Hexagonal TiMo3N4 from first principles

TiMo3N4 was built from WMo3N4 (P-6m2; itself made from MoN by substitution) by replacing W by Ti.

Method
Structure relaxed by PBEsol in our DFT code. Relaxed separately: the machine-learned potential PET-MAD-S 1.6.

Computing times, on virtual CPUs of a shared Intel Xeon (Granite Rapids) server
Method | k-points | One run
PBEsol (our DFT code) | 14×14×3 | 54 s on 1 CPU
r2SCAN (VASP) | 14×14×3 | not given
PET-MAD-S 1.6 | n/a | under 1 s on 1 CPU
One run is the wall time to compute the 8-atom cell from scratch, at fixed geometry with those k-points, plus any analysis of its bands, orbitals and charges, which differs between methods.

The density of states is a broadened average over interpolated bands, and can be 20% or more from the value at the Fermi level itself.

Properties
Property | PBEsol | PET-MAD-S 1.6
Formation energy (eV/atom) | −0.882 | −0.851
Volume per atom (Å³) | 9.71 | 9.93
Bulk modulus (GPa) | 354 | 259
Density of states at E_F (states/eV per atom) | 0.46 | n/a
Shear modulus (GPa) | 229 | 173
Highest phonon at Γ (cm⁻¹) | 637 | 618

It has no band gap in PBEsol, and the states at the Fermi level are mainly Mo d and Ti d.

Stability
At 0 K, PBEsol finds no imaginary vibration at the zone centre, though PET-MAD-S 1.6 finds it unstable, with imaginary vibration in a supercell of 32 atoms (down to 171i cm⁻¹).

Structure
The crystal is hexagonal (P-6m2). Its primitive cell in extended XYZ format, in Å:
8
Lattice="2.8268 0 0 -1.4134 2.448 0 0 0 11.2265" pbc="T T T"
N 0 1.632 1.376
N 1.413 0.816 4.263
N 1.413 0.816 6.963
N 0 1.632 9.85
Mo 0 0 5.613
Mo 0 0 2.763
Mo 0 0 8.463
Ti 0 0 0